Relaxed structures: Hf2TaSe3Te3

One point defect at a time was put into Hf2TaSe3Te3: Se vacancy (site 2 of 3); Hf vacancy (next to 6 Te); Te interstitial. The perfect cell has 36 atoms. Its lattice was held, and the atoms relaxed.

Hf2TaSe3Te3 (P3m1), relaxed in r2SCAN+D3(BJ):
{"group": "P3m1", "cell": {"a": 3.754, "c": 19.61}, "sites": [["Hf", "1a", 0, 0, 0.0006], ["Hf", "1a", 0, 0, 0.6645], ["Se", "1b", "1/3", "2/3", 0.7439], ["Se", "1c", "2/3", "1/3", 0.2539], ["Se", "1c", "2/3", "1/3", 0.5849], ["Ta", "1a", 0, 0, 0.3296], ["Te", "1b", "1/3", "2/3", 0.0947], ["Te", "1b", "1/3", "2/3", 0.4212], ["Te", "1c", "2/3", "1/3", 0.9067]]}

Hf2TaSe3Te3 (P3m1), relaxed in rVV10:
{"group": "P3m1", "cell": {"a": 3.801, "c": 19.64}, "sites": [["Hf", "1a", 0, 0, 0.0002], ["Hf", "1a", 0, 0, 0.6645], ["Se", "1b", "1/3", "2/3", 0.7453], ["Se", "1c", "2/3", "1/3", 0.2528], ["Se", "1c", "2/3", "1/3", 0.5834], ["Ta", "1a", 0, 0, 0.3299], ["Te", "1b", "1/3", "2/3", 0.0957], ["Te", "1b", "1/3", "2/3", 0.4233], ["Te", "1c", "2/3", "1/3", 0.9049]]}

A neutral Se vacancy (site 2 of 3) in Hf2TaSe3Te3 (P3m1), 36-atom cell, relaxed in r2SCAN+D3(BJ):
{"group": "P3m1", "cell": {"a": 7.509, "c": 19.61}, "sites": [["Hf", "1c", "2/3", "1/3", 0.0003], ["Hf", "1c", "2/3", "1/3", 0.6639], ["Hf", "3d", 0.1647, 0.3295, 0.6654], ["Hf", "3d", 0.1667, 0.3333, 0.0004], ["Se", "1a", 0, 0, 0.2541], ["Se", "1b", "1/3", "2/3", 0.7431], ["Se", "3d", 0.002, 0.501, 0.5849], ["Se", "3d", 0.3349, 0.1674, 0.7434], ["Se", "3d", 0.5006, 0.0011, 0.2544], ["Ta", "1c", "2/3", "1/3", 0.331], ["Ta", "3d", 0.167, 0.334, 0.3296], ["Te", "1a", 0, 0, 0.9065], ["Te", "1b", "1/3", "2/3", 0.0943], ["Te", "1b", "1/3", "2/3", 0.4213], ["Te", "3d", 0.3313, 0.1657, 0.4218], ["Te", "3d", 0.3333, 0.1667, 0.0944], ["Te", "3d", 0.5, 0, 0.9064]]}

A neutral Se vacancy (site 2 of 3) in Hf2TaSe3Te3 (P3m1), 36-atom cell, relaxed in rVV10:
{"group": "P3m1", "cell": {"a": 7.603, "c": 19.64}, "sites": [["Hf", "1c", "2/3", "1/3", 0.6629], ["Hf", "1c", "2/3", "1/3", 0.9999], ["Hf", "3d", 0.1665, 0.3329, 0.6656], ["Hf", "3d", 0.1666, 0.3332, 0], ["Se", "1a", 0, 0, 0.253], ["Se", "1b", "1/3", "2/3", 0.7444], ["Se", "3d", 0.0021, 0.5011, 0.5832], ["Se", "3d", 0.3332, 0.1666, 0.7444], ["Se", "3d", 0.5007, 0.0014, 0.2534], ["Ta", "1c", "2/3", "1/3", 0.3316], ["Ta", "3d", 0.1671, 0.3341, 0.33], ["Te", "1a", 0, 0, 0.9046], ["Te", "1b", "1/3", "2/3", 0.0954], ["Te", "1b", "1/3", "2/3", 0.4234], ["Te", "3d", 0.3308, 0.1654, 0.424], ["Te", "3d", 0.3334, 0.1667, 0.0954], ["Te", "3d", 0.5, 0, 0.9045]]}

A neutral Hf vacancy (next to 6 Te) in Hf2TaSe3Te3 (P3m1), 36-atom cell, relaxed in r2SCAN+D3(BJ):
{"group": "P3m1", "cell": {"a": 7.509, "c": 19.61}, "sites": [["Hf", "1a", 0, 0, 0.6642], ["Hf", "3d", 0.0001, 0.5, 0.0013], ["Hf", "3d", 0.5001, 0.0002, 0.6642], ["Se", "1b", "1/3", "2/3", 0.2531], ["Se", "1b", "1/3", "2/3", 0.5845], ["Se", "1c", "2/3", "1/3", 0.7434], ["Se", "3d", 0.1667, 0.3334, 0.7433], ["Se", "3d", 0.3332, 0.1666, 0.5845], ["Se", "3d", 0.3333, 0.1666, 0.2541], ["Ta", "1a", 0, 0, 0.3293], ["Ta", "3d", 0.0027, 0.5013, 0.3294], ["Te", "1b", "1/3", "2/3", 0.907], ["Te", "1c", "2/3", "1/3", 0.0956], ["Te", "1c", "2/3", "1/3", 0.4207], ["Te", "3d", 0.1627, 0.3254, 0.0933], ["Te", "3d", 0.1666, 0.3331, 0.4214], ["Te", "3d", 0.3272, 0.1636, 0.9091]]}

A neutral Hf vacancy (next to 6 Te) in Hf2TaSe3Te3 (P3m1), 36-atom cell, relaxed in rVV10:
{"group": "P3m1", "cell": {"a": 7.603, "c": 19.64}, "sites": [["Hf", "1a", 0, 0, 0.6642], ["Hf", "3d", 0.5, 0.0001, 0.0006], ["Hf", "3d", 0.5002, 0.0003, 0.6643], ["Se", "1b", "1/3", "2/3", 0.251], ["Se", "1b", "1/3", "2/3", 0.5831], ["Se", "1c", "2/3", "1/3", 0.7451], ["Se", "3d", 0.1667, 0.3333, 0.7448], ["Se", "3d", 0.3333, 0.1666, 0.5831], ["Se", "3d", 0.3336, 0.1668, 0.2532], ["Ta", "1a", 0, 0, 0.3293], ["Ta", "3d", 0.0056, 0.5028, 0.3298], ["Te", "1b", "1/3", "2/3", 0.9049], ["Te", "1c", "2/3", "1/3", 0.0966], ["Te", "1c", "2/3", "1/3", 0.4221], ["Te", "3d", 0.1625, 0.325, 0.0941], ["Te", "3d", 0.1663, 0.3327, 0.4236], ["Te", "3d", 0.3253, 0.1626, 0.9076]]}

A neutral Te interstitial in Hf2TaSe3Te3 (P3m1), 36-atom cell, relaxed in r2SCAN+D3(BJ):
37
Lattice="7.5085 0 0 -3.7543 6.5026 0 0 0 19.6095" pbc="T T T"
Te 4.016 1.94 1.609
Te -1.621 5.229 1.642
Te 2.073 5.259 1.646
Te 0.236 1.986 1.712
Te 2.826 3.323 4.488
Se 4.227 5.455 4.644
Se 5.314 1.255 5.335
Se -0.386 4.422 5.368
Se 1.642 1.179 5.766
Ta 4.857 3.617 6.558
Ta 3.219 6.347 6.772
Ta 0.029 6.418 6.807
Ta 1.654 3.682 6.866
Te -0.478 2.343 8.229
Te 3.43 2.292 8.528
Te -2.21 5.559 8.488
Te 1.565 5.558 8.87
Se 1.849 1.047 11.54
Se 5.609 1.074 11.569
Se -0.047 4.285 11.56
Se 3.738 4.294 11.553
Hf 1.854 3.213 13.087
Hf 5.605 3.216 13.131
Hf -0.021 6.464 13.091
Hf 3.731 6.465 13.089
Se -0.008 2.122 14.647
Se 1.86 5.376 14.637
Se 3.724 2.123 14.652
Se -1.896 5.39 14.654
Te 2.078 0.913 17.604
Te 5.868 0.902 17.599
Te 0.233 4.134 17.592
Te 3.973 4.16 17.625
Hf -1.641 3.067 19.424
Hf 2.098 3.064 19.45
Hf 0.22 6.314 19.374
Hf -3.521 6.318 19.455

A neutral Te interstitial in Hf2TaSe3Te3 (P3m1), 36-atom cell, relaxed in rVV10:
37
Lattice="7.6026 0 0 -3.8013 6.584 0 0 0 19.6404" pbc="T T T"
Te 4.064 1.956 1.628
Te -1.643 5.295 1.667
Te 2.081 5.334 1.672
Te 0.228 2.013 1.75
Te 2.855 3.36 4.469
Se 4.28 5.544 4.629
Se 5.393 1.272 5.306
Se -0.382 4.477 5.337
Se 1.68 1.183 5.792
Ta 4.919 3.667 6.576
Ta 3.256 6.422 6.798
Ta 0.062 6.486 6.815
Ta 1.684 3.742 6.889
Te -0.468 2.371 8.265
Te -2.224 5.627 8.532
Te 3.483 2.314 8.568
Te 1.594 5.624 8.929
Se 1.872 1.059 11.526
Se 3.789 4.344 11.542
Se 5.68 1.096 11.56
Se -0.054 4.332 11.551
Hf 1.877 3.253 13.103
Hf -0.022 6.544 13.107
Hf 3.777 6.545 13.104
Hf 5.673 3.256 13.162
Se -0.006 2.145 14.692
Se 3.768 2.146 14.7
Se 1.884 5.442 14.68
Se -1.919 5.459 14.702
Te 2.09 0.93 17.605
Te 5.935 0.915 17.599
Te 0.227 4.185 17.589
Te 4.01 4.214 17.629
Hf 0.208 6.393 19.389
Hf -1.67 3.108 19.451
Hf 2.114 3.104 19.484
Hf -3.575 6.4 19.489
